Relaxed structures: C7H8N4S

In C7H8N4S, every S atom was replaced by O, Se or Te. Each began in the structure of C7H8N4S, and the atoms and the lattice relaxed within its symmetry.

C7H8N4S (P21), relaxed in HSE06+D3(BJ):
{"group": "P2_1", "cell": {"a": 4.401, "b": 5.294, "c": 17.44, "beta": 93.75}, "sites": [["C", "2a", 0.0424, 0.0813, 0.3554], ["C", "2a", 0.2157, 0.4384, 0.9423], ["C", "2a", 0.2574, 0.4415, 0.7414], ["C", "2a", 0.2675, 0.2169, 0.6209], ["C", "2a", 0.3447, 0.5861, 0.8775], ["C", "2a", 0.373, 0.243, 0.6986], ["C", "2a", 0.4203, 0.6173, 0.249], ["H", "2a", 0.0004, 0.8524, 0.0775], ["H", "2a", 0.0341, 0.8982, 0.4568], ["H", "2a", 0.1798, 0.5622, 0.9907], ["H", "2a", 0.1901, 0.7347, 0.8563], ["H", "2a", 0.2117, 0.2073, 0.3827], ["H", "2a", 0.2786, 0.4544, 0.2577], ["H", "2a", 0.3719, 0.2886, 0.9618], ["H", "2a", 0.4394, 0.1758, 0.1042], ["N", "2a", 0.0483, 0.6133, 0.7163], ["N", "2a", 0.0563, 0.3967, 0.5989], ["N", "2a", 0.3933, 0.4263, 0.8123], ["N", "2a", 0.4113, 0.729, 0.1815], ["S", "2a", 0.3792, 0.9992, 0.5592]]}

C7H8N4O (P21), relaxed in rVV10 (doubtful: two programs disagree under rVV10):
{"group": "P2_1", "cell": {"a": 4.257, "b": 5.046, "c": 17.194, "beta": 97.01}, "sites": [["C", "2a", 0.196, 0.9006, 0.7485], ["C", "2a", 0.2615, 0.0545, 0.0591], ["C", "2a", 0.2649, 0.9194, 0.3724], ["C", "2a", 0.3582, 0.773, 0.6917], ["C", "2a", 0.3886, 0.8102, 0.6105], ["C", "2a", 0.4324, 0.8961, 0.1272], ["C", "2a", 0.4795, 0.0603, 0.2679], ["H", "2a", 0.0397, 0.0719, 0.7418], ["H", "2a", 0.0613, 0.1618, 0.0787], ["H", "2a", 0.1159, 0.7873, 0.4027], ["H", "2a", 0.1739, 0.9212, 0.0109], ["H", "2a", 0.2746, 0.7524, 0.1506], ["H", "2a", 0.3663, 0.2843, 0.8905], ["H", "2a", 0.3807, 0.1127, 0.4762], ["H", "2a", 0.4225, 0.1987, 0.0372], ["N", "2a", 0.2523, 0.778, 0.8176], ["N", "2a", 0.2878, 0.8812, 0.2978], ["N", "2a", 0.414, 0.1173, 0.4173], ["N", "2a", 0.4511, 0.5691, 0.8071], ["O", "2a", 0.2614, 0.9874, 0.5661]]}

C7H8N4O (P21), relaxed in HSE06+D3(BJ) (doubtful: it relaxed to a cell whose proportions differ from the given one's by over 8%):
{"group": "P2_1", "cell": {"a": 4.453, "b": 4.911, "c": 17.305, "beta": 95.2}, "sites": [["C", "2a", 0.2144, 0.8941, 0.7469], ["C", "2a", 0.251, 0.9143, 0.3718], ["C", "2a", 0.2594, 0.0713, 0.0645], ["C", "2a", 0.3764, 0.7663, 0.6908], ["C", "2a", 0.4053, 0.7974, 0.6101], ["C", "2a", 0.4144, 0.905, 0.1301], ["C", "2a", 0.4597, 0.0603, 0.2687], ["H", "2a", 0.0573, 0.062, 0.7402], ["H", "2a", 0.0695, 0.182, 0.0847], ["H", "2a", 0.1052, 0.781, 0.4018], ["H", "2a", 0.1769, 0.9374, 0.0171], ["H", "2a", 0.26, 0.7605, 0.1532], ["H", "2a", 0.372, 0.0948, 0.4748], ["H", "2a", 0.3977, 0.2878, 0.889], ["H", "2a", 0.4157, 0.2166, 0.0426], ["N", "2a", 0.2697, 0.882, 0.2981], ["N", "2a", 0.2743, 0.7766, 0.8149], ["N", "2a", 0.4002, 0.1057, 0.4166], ["N", "2a", 0.4728, 0.5741, 0.8052], ["O", "2a", 0.2792, 0.9681, 0.5659]]}

C7H8N4Se (P21), relaxed in rVV10 (doubtful: two programs disagree under rVV10):
{"group": "P2_1", "cell": {"a": 4.345, "b": 5.457, "c": 17.416, "beta": 91.69}, "sites": [["C", "2a", 0.0362, 0.0829, 0.3458], ["C", "2a", 0.2201, 0.4421, 0.9519], ["C", "2a", 0.2672, 0.4413, 0.7495], ["C", "2a", 0.2709, 0.2204, 0.628], ["C", "2a", 0.3623, 0.5847, 0.8863], ["C", "2a", 0.3788, 0.2434, 0.7053], ["C", "2a", 0.4136, 0.6176, 0.2439], ["H", "2a", 0.0064, 0.8707, 0.0666], ["H", "2a", 0.0304, 0.9016, 0.4486], ["H", "2a", 0.1949, 0.5592, 0.0025], ["H", "2a", 0.2053, 0.2084, 0.3719], ["H", "2a", 0.2136, 0.7353, 0.8659], ["H", "2a", 0.2743, 0.4554, 0.2535], ["H", "2a", 0.3671, 0.2859, 0.9681], ["H", "2a", 0.4137, 0.1641, 0.0965], ["N", "2a", 0.058, 0.613, 0.7262], ["N", "2a", 0.0596, 0.3988, 0.6072], ["N", "2a", 0.3974, 0.7275, 0.1753], ["N", "2a", 0.4075, 0.4264, 0.8198], ["Se", "2a", 0.3927, 0.9842, 0.5583]]}

C7H8N4Se (P21), relaxed in HSE06+D3(BJ):
{"group": "P2_1", "cell": {"a": 4.42, "b": 5.402, "c": 17.534, "beta": 93.16}, "sites": [["C", "2a", 0.0362, 0.0817, 0.3498], ["C", "2a", 0.2163, 0.4375, 0.9452], ["C", "2a", 0.2601, 0.4417, 0.7458], ["C", "2a", 0.268, 0.2238, 0.6257], ["C", "2a", 0.349, 0.5816, 0.8809], ["C", "2a", 0.3734, 0.2467, 0.7025], ["C", "2a", 0.4217, 0.6219, 0.246], ["H", "2a", 0.0008, 0.8575, 0.0742], ["H", "2a", 0.0286, 0.9027, 0.4509], ["H", "2a", 0.1837, 0.5578, 0.9939], ["H", "2a", 0.1986, 0.7296, 0.8602], ["H", "2a", 0.2031, 0.2065, 0.3765], ["H", "2a", 0.2824, 0.4615, 0.2552], ["H", "2a", 0.3676, 0.2874, 0.9637], ["H", "2a", 0.4346, 0.1661, 0.101], ["N", "2a", 0.0539, 0.6114, 0.7215], ["N", "2a", 0.0603, 0.4002, 0.6044], ["N", "2a", 0.3957, 0.4253, 0.8158], ["N", "2a", 0.4116, 0.7307, 0.1788], ["Se", "2a", 0.3887, 0.991, 0.5582]]}

C7H8N4Te (P21), relaxed in rVV10:
{"group": "P2_1", "cell": {"a": 4.377, "b": 5.706, "c": 17.568, "beta": 90.25}, "sites": [["C", "2a", 0.0465, 0.076, 0.3327], ["C", "2a", 0.2189, 0.4512, 0.9612], ["C", "2a", 0.2516, 0.4367, 0.7597], ["C", "2a", 0.2519, 0.2262, 0.6391], ["C", "2a", 0.3581, 0.2458, 0.7151], ["C", "2a", 0.3596, 0.5789, 0.8934], ["C", "2a", 0.4367, 0.6241, 0.2359], ["H", "2a", 0.0141, 0.8942, 0.0528], ["H", "2a", 0.0404, 0.9037, 0.4351], ["H", "2a", 0.2121, 0.1975, 0.3577], ["H", "2a", 0.2127, 0.5643, 0.0117], ["H", "2a", 0.2166, 0.725, 0.8738], ["H", "2a", 0.3015, 0.4675, 0.2464], ["H", "2a", 0.3543, 0.2952, 0.9749], ["H", "2a", 0.4136, 0.15, 0.0928], ["N", "2a", 0.0459, 0.3989, 0.62], ["N", "2a", 0.0467, 0.6032, 0.7381], ["N", "2a", 0.3929, 0.422, 0.8283], ["N", "2a", 0.4162, 0.73, 0.1682], ["Te", "2a", 0.3895, 0.9723, 0.5603]]}

C7H8N4Te (P21), relaxed in HSE06+D3(BJ):
{"group": "P2_1", "cell": {"a": 4.434, "b": 5.683, "c": 17.49, "beta": 91.41}, "sites": [["C", "2a", 0.0364, 0.0754, 0.3385], ["C", "2a", 0.2142, 0.4461, 0.9567], ["C", "2a", 0.2514, 0.4383, 0.7559], ["C", "2a", 0.2581, 0.2301, 0.6356], ["C", "2a", 0.3488, 0.5755, 0.89], ["C", "2a", 0.36, 0.2501, 0.7119], ["C", "2a", 0.4397, 0.6294, 0.2374], ["H", "2a", 0.016, 0.892, 0.0574], ["H", "2a", 0.0279, 0.9039, 0.4398], ["H", "2a", 0.1984, 0.1964, 0.3646], ["H", "2a", 0.2056, 0.7199, 0.8701], ["H", "2a", 0.2145, 0.5564, 0.0076], ["H", "2a", 0.3052, 0.4743, 0.2473], ["H", "2a", 0.3456, 0.2886, 0.9695], ["H", "2a", 0.4308, 0.1495, 0.0948], ["N", "2a", 0.0512, 0.6026, 0.7325], ["N", "2a", 0.057, 0.4003, 0.6153], ["N", "2a", 0.3852, 0.4219, 0.8251], ["N", "2a", 0.4275, 0.7341, 0.1704], ["Te", "2a", 0.3931, 0.9777, 0.5592]]}
